Computed properties of BaCaMg (P4/nmm)

BaCaMg was derived from BaCaZn (P4/nmm) by replacing Zn by Mg.

Method
We optimised the atoms and lattice with plane-wave r2SCAN, keeping the symmetry. For comparison we relaxed it with the hybrid HSE06.

Computing times, on virtual CPUs of a shared Intel Xeon server
Method | k-points | One run
r2SCAN | 9×9×3 | 72 s on 1 CPU
r2SCAN+SOC | 9×9×3 | 2.6 min on 2 CPUs
HSE06 | 7×7×3 | 88 s on 4 CPUs
HSEsol+SOC | 7×7×3 | 3.9 min on 16 CPUs
One run is the wall time to compute the 6-atom cell from scratch, at fixed geometry with those k-points, plus any analysis of its bands, orbitals and charges, which differs between methods.

The plasma energy is the unscreened one, from the bands' slopes on the Fermi surface, which was sampled on a fine grid of its own, and not on the k-mesh. It is not the plasmon's energy, which is shifted by transitions between bands. Among metals that have been measured, Drude fits to optical data mostly come within 10% of such values for simple and noble metals. They are up to about 40% lower for transition metals and their compounds, and lower still for strongly correlated ones. The mean over directions is a root mean square. The resistivity is only the part that phonons cause in a perfect, ordered crystal, by the Boltzmann equation with harmonic phonons and no thermal expansion. In tests, half of 74 compounds measured 1.1 to 2 times r2SCAN's value, or 1.2 to 2.1 times PBEsol's, in part from their defects. A quarter measured more, carbides often several times as much, and a few about a third less than was computed. The mean over directions is the inverse of the mean conductivity, and is near a polycrystal's value. HSE06 tends to make a metal's bands too wide and its moments too large, so a GGA is often nearer to measurement.

Structure
The crystal is tetragonal (P4/nmm). Its primitive cell in JSON:
{"lattice_angstrom": [[4.2025, 0.0, 0.0], [0.0, 4.2025, 0.0], [0.0, 0.0, 14.3938]], "species": ["Ca", "Ca", "Mg", "Mg", "Ba", "Ba"], "fractional": [[0.5, 0.0, 0.4134], [0.0, 0.5, 0.5866], [0.5, 0.0, 0.7065], [0.0, 0.5, 0.2935], [0.5, 0.0, 0.1299], [0.0, 0.5, 0.8701]]}

Properties
Method | Formation energy (eV/atom) | Volume per atom (Å³) | Resistivity from phonons at 300 K (mean over directions), in μΩ cm | Drude plasma energy (mean over directions), in eV
r2SCAN | −0.035 | 42.37 | 42.2 | 3.07
HSE06 | −0.032 | 43.07 | n/a | n/a

It has no band gap in r2SCAN. It has none in HSE06 or HSEsol+SOC either.

Stability
At 0 K, r2SCAN finds no imaginary vibration in a supercell of 108 atoms.